Relaxed structures: KMgAs

Films of KMgAs with (11-20) faces were cut to different thicknesses. Each has the bulk's composition, and bare surfaces. The in-plane lattice was held at the bulk's, and all atoms relaxed.

The (11-20) surface of KMgAs (P63mc), 4.5 Å film, relaxed in PBEsol (VASP):
12
Lattice="11.2268 0 0 0 7.7414 0 0 0 15.2347" pbc="T T F"
K 0.145 0.584 5.211
K 5.758 7.158 5.211
As 3.14 0.922 6.083
As 8.753 6.819 6.083
Mg 2.945 2.95 7.489
Mg 8.558 4.791 7.489
Mg 8.558 0.92 7.745
Mg 2.945 6.821 7.745
As 8.753 2.949 9.152
As 3.14 4.793 9.152
K 5.758 3.287 10.024
K 0.145 4.454 10.024

The (11-20) surface of KMgAs (P63mc), 6.7 Å film, relaxed in PBEsol (VASP):
18
Lattice="11.2268 0 0 0 7.7414 0 0 0 17.4694" pbc="T T F"
K 11.032 1.129 6.001
K 5.418 6.613 6.001
As 3.078 1.064 6.323
As 8.692 6.678 6.323
Mg 3.018 3.36 7.159
Mg 8.631 4.381 7.159
Mg 2.989 0.207 8.735
K 5.889 2.163 8.735
As 9.235 2.484 8.735
As 3.621 5.258 8.735
K 0.276 5.579 8.735
Mg 8.602 7.534 8.735
Mg 3.018 3.36 10.311
Mg 8.631 4.381 10.311
As 3.078 1.064 11.147
As 8.692 6.678 11.147
K 11.032 1.129 11.469
K 5.418 6.613 11.469

The (11-20) surface of KMgAs (P63mc), 8.9 Å film, relaxed in PBEsol (VASP):
24
Lattice="11.2268 0 0 0 7.7414 0 0 0 19.7041" pbc="T T F"
K 11.145 0.92 5.272
K 5.531 6.822 5.272
As 2.867 0.465 6.37
As 8.48 7.276 6.37
K 5.912 2.321 7.76
K 0.298 5.42 7.76
Mg 9.103 0.914 8.415
Mg 3.489 6.827 8.415
Mg 2.579 1.907 8.452
Mg 8.193 5.834 8.452
As 8.921 3.398 9.049
As 3.308 4.343 9.049
As 3.308 0.473 10.655
As 8.921 7.269 10.655
Mg 8.193 1.964 11.252
Mg 3.489 2.956 11.29
Mg 9.103 4.785 11.29
Mg 2.579 5.778 11.252
K 0.298 1.55 11.944
K 5.912 6.192 11.944
As 8.48 3.406 13.334
As 2.867 4.336 13.334
K 5.531 2.951 14.432
K 11.145 4.79 14.432
